Crystal record: Na4SeS5 (Cm)

Na4SeS5 was derived from Cs2Te3 (Cmc21) by replacing Te by S, then replacing Cs by Na, then replacing 16.7% of the S by Se in an ordered pattern.

We optimised the atoms and lattice with plane-wave r2SCAN in VASP, keeping the symmetry. We then ran the hybrid HSE03 (VASP) on the result. For comparison we relaxed it with PBEsol (GPAW) and the machine-learned potential PET-OMat-S+D3(BJ).

Computing times, on virtual CPUs of a shared server
Method | k-points | One run
r2SCAN (VASP) | 5×5×4 | not given
r2SCAN (GPAW) | 5×5×4 | 4.8 min on 8 CPUs
PBEsol (GPAW) | 5×5×4 | 80 s on 2 CPUs
r2SCAN+rVV10 (VASP) | 5×5×4 | not given
HSE03 (VASP) | 3×3×2 | not given
PET-OMat-S+D3(BJ) | n/a | under 1 s on 1 CPU
One run is the wall time to compute the 10-atom cell from scratch, at fixed geometry with those k-points, plus any analysis of its bands, orbitals and charges, which differs between methods.

The formation energy's elemental references include the S8 molecule.

data_Na4SeS5
_symmetry_space_group_name_H-M 'Cm'
_symmetry_Int_Tables_number 8
_cell_length_a 8.999
_cell_length_b 6.997
_cell_length_c 6.853
_cell_angle_alpha 90
_cell_angle_beta 90.68
_cell_angle_gamma 90
loop_
_atom_site_label
_atom_site_fract_x
_atom_site_fract_y
_atom_site_fract_z
Se1 0.206 0 0.2003
S1 0.7957 0 0.6743
S2 0.1486 0.2459 0.0036
S3 0.3513 0.2609 0.5078
Na1 0.8886 0 0.1054
Na2 0.1094 0 0.6351
Na3 0.4203 0 0.8466
Na4 0.5802 0 0.3374

Property | Method and value
Band gap (eV) | r2SCAN gives 1.33, HSE03 gives 1.78, PBEsol gives 0.96
Formation energy (eV/atom) | r2SCAN gives −0.815, PBEsol gives −0.697, PET-OMat-S+D3(BJ) gives −0.802
Volume per atom (Å³) | r2SCAN gives 21.57, PBEsol gives 20.91, PET-OMat-S+D3(BJ) gives 20.63
Bulk modulus (GPa) | PET-OMat-S+D3(BJ) gives 30

In r2SCAN the gap is indirect; the valence edge is mainly S p and Se p.

At 0 K, PET-OMat-S+D3(BJ) finds no imaginary vibration in a supercell of 80 atoms.